Relaxed structures: LiFe2ZnAs2

Films of LiFe2ZnAs2 with (110) faces were cut to different thicknesses. Each has the bulk's composition, and bare surfaces. Indices refer to the conventional cell of the ordered crystal (Pmma). On the tetragonal axes of the simpler crystal in which Li and Zn aren't told apart, (110) is of the type {100}. The in-plane lattice was held at the bulk's, and all atoms relaxed.

The (110) surface of LiFe2ZnAs2 (Pmma), 3.8 Å film, relaxed in PBEsol (GPAW) (doubtful):
12
Lattice="7.6828 0 0 0 5.6702 0 0 0 14.9781" pbc="T T F"
As 4.72 2.625 5.784
As 0.985 1.429 6.437
Li 5.102 5.286 6.468
Fe 6.835 2.844 6.623
Zn 1 4.616 6.618
Fe 2.76 2.821 6.928
Fe 4.917 2.849 8.05
Zn 6.677 1.054 8.36
Fe 0.843 2.826 8.355
Li 2.575 0.384 8.51
As 6.692 4.241 8.541
As 2.958 3.045 9.194

The (110) surface of LiFe2ZnAs2 (Pmma), 5.8 Å film, relaxed in PBEsol (GPAW) (doubtful):
18
Lattice="7.6828 0 0 0 5.6702 0 0 0 16.8953" pbc="T T F"
As 4.802 2.292 5.904
Zn 0.991 4.395 6.448
Li 4.803 4.986 6.478
As 0.974 1.267 6.665
Fe 2.744 2.659 6.707
Fe 6.86 2.665 6.711
Fe 4.807 2.704 8.243
Li 2.878 0.865 8.448
Zn 6.719 0.93 8.448
As 2.878 4.102 8.448
As 6.719 4.15 8.448
Fe 0.949 2.704 8.652
As 4.781 1.267 10.23
Fe 3.011 2.659 10.189
Fe 6.578 2.665 10.184
Zn 4.764 4.395 10.448
Li 0.952 4.986 10.417
As 0.954 2.292 10.991

The (110) surface of LiFe2ZnAs2 (Pmma), 7.7 Å film, relaxed in PBEsol (GPAW) (doubtful):
24
Lattice="7.6828 0 0 0 5.6702 0 0 0 18.8125" pbc="T T F"
As 4.801 2.488 5.913
Zn 0.974 4.55 6.426
As 0.966 1.401 6.523
Li 4.855 5.145 6.553
Fe 2.754 2.79 6.683
Fe 6.839 2.801 6.722
Fe 4.827 2.828 8.335
Li 2.84 0.99 8.473
Zn 6.723 1.073 8.467
Fe 0.942 2.82 8.472
As 2.856 4.181 8.474
As 6.751 4.231 8.551
As 4.765 1.439 10.261
As 0.977 1.489 10.339
Fe 2.891 2.851 10.34
Zn 4.793 4.597 10.345
Li 0.993 4.68 10.34
Fe 6.689 2.842 10.478
Fe 1.079 2.88 12.13
Fe 4.677 2.87 12.09
Li 6.661 0.525 12.259
As 2.867 4.269 12.29
Zn 2.859 1.12 12.387
As 6.715 3.183 12.9
